Trigonal Hf3MoW2N6 from first principles

Hf3MoW2N6 was built from HfWN2 (P-6; itself made from TaN by substitution) by replacing 33.3% of the W by Mo in an ordered pattern.

How was it computed?
VASP relaxed the cell in PBE, with PBE PAW potentials (N, Mo_sv, Hf_pv, W_sv), a 520 eV cutoff, Gaussian smearing of 0.1 eV. A copy was also relaxed with the machine-learned potential MACE-MPA-0.

Computing times, on virtual CPUs of a shared server
Method | k-points | One run
PBE (VASP) | 7×7×5 | 3.3 min on 2 CPUs
r2SCAN (VASP) | 7×7×5 | 3.9 min on 4 CPUs
MACE-MPA-0 | n/a | under 1 s on 1 CPU
One run is the wall time to compute the 12-atom cell from scratch, at fixed geometry with those k-points, plus any analysis of its bands, orbitals and charges, which differs between methods.

The density of states is a broadened average over interpolated bands, and can be 20% or more from the value at the Fermi level itself.

What does the calculation predict?
Method | Formation energy (eV/atom) | Volume per atom (Å³) | Bulk modulus (GPa) | Density of states within 0.4 eV of E_F (states/eV per atom)
PBE | −1.029 | 11.67 | n/a | 0.18
MACE-MPA-0 | −0.860 | 11.52 | 251 | n/a

It has no band gap in PBE, and the states at the Fermi level are mainly W d and Mo d. Local-orbital PBEsol in the program SIESTA disagrees on the formation energy, giving −1.433 eV/atom.

What is known of its stability?
At 0 K, MACE-MPA-0 finds no imaginary vibration in a supercell of 48 atoms.

Where are the atoms?
data_Hf3MoW2N6
_symmetry_space_group_name_H-M 'P3'
_symmetry_Int_Tables_number 143
_cell_length_a 5.255
_cell_length_b 5.255
_cell_length_c 5.855
_cell_angle_alpha 90
_cell_angle_beta 90
_cell_angle_gamma 120
loop_
_atom_site_label
_atom_site_fract_x
_atom_site_fract_y
_atom_site_fract_z
N1 0.4065 0.0109 0.9981
N2 0.3863 0.009 0.5017
Hf1 0 0 0.9982
Hf2 0.3333 0.6667 0.2499
Hf3 0.3333 0.6667 0.7498
Mo1 0.6667 0.3333 0.2509
W1 0 0 0.5032
W2 0.6667 0.3333 0.7488